Crystal record: UIrSi2 (Immm)

UIrSi2 was built from UIrGe2 (Immm) by replacing Ge by Si.

How was it computed?
Structure relaxed by PBEsol in the program VASP. Relaxed separately: the machine-learned potential PET-OMat-S.

Computing times, on virtual CPUs of a shared Intel Xeon server
Method | k-points | One run
PBEsol (VASP) | 7×7×7 | not given
MS1 (VASP) | 7×7×7 | not given
r2SCAN (our DFT code) | 7×7×7 | 2 min on 16 CPUs
PET-OMat-S | n/a | under 1 s on 1 CPU
One run is the wall time to compute the 16-atom cell from scratch, at fixed geometry with those k-points, plus any analysis of its bands, orbitals and charges, which differs between methods.

In compounds of U, Np and Pu the orbital moment opposes the spin and is usually the larger, so a spin moment doesn't compare with a measured moment. Several 5f metals to which DFT gives moments, such as δ-Pu and UAl2, really have no magnetic order. Spin-orbit coupling is strong in a 5f shell, and a method leaves it out unless its name or settings say otherwise. PBEsol: Without a Hubbard U, the 5f levels lie too near the Fermi level, and PBEsol's volumes for magnetic 5f compounds are typically 4 to 5% below the measured ones. Bulk UIrSi2 was computed with parallel spins. At its relaxed geometry under PBEsol, the lower of two antiparallel starts ends within 15 meV per magnetic atom, so the true order is left open.

Where are the atoms?
The crystal is orthorhombic (Immm). Its primitive cell in extended XYZ format, in Å:
16
Lattice="-4.191 0 0 0 8.3767 0 2.0955 -4.1883 -7.7912" pbc="T T T"
Si -2.096 0 -1.155
Si 0 4.188 -6.636
Si -2.096 4.188 -1.142
Si 0 0 -6.649
Si -2.096 5.438 -4.717
Si 0 -1.25 -3.074
Si -2.096 2.939 -4.717
Si 0 1.25 -3.074
Ir -2.096 6.283 -2.297
Ir 0 -2.095 -5.494
Ir -2.096 2.094 -2.297
Ir 0 2.095 -5.494
U 0 6.195 0
U 0 2.182 0
U 0 4.188 -3.181
U -2.096 0 -4.61

What does the calculation predict?
Property | Method and value
Formation energy (eV/atom) | PBEsol gives −0.619, PET-OMat-S gives −0.648
Spin moment per atom (μB) | PBEsol gives 0.37
Volume per atom (Å³) | PBEsol gives 17.10, PET-OMat-S gives 17.68
Bulk modulus (GPa) | PET-OMat-S gives 150

It has no band gap in PBEsol, and the states at the Fermi level are mainly U f.

What is known of its stability?
At 0 K, PET-OMat-S finds no imaginary vibration in a supercell of 32 atoms.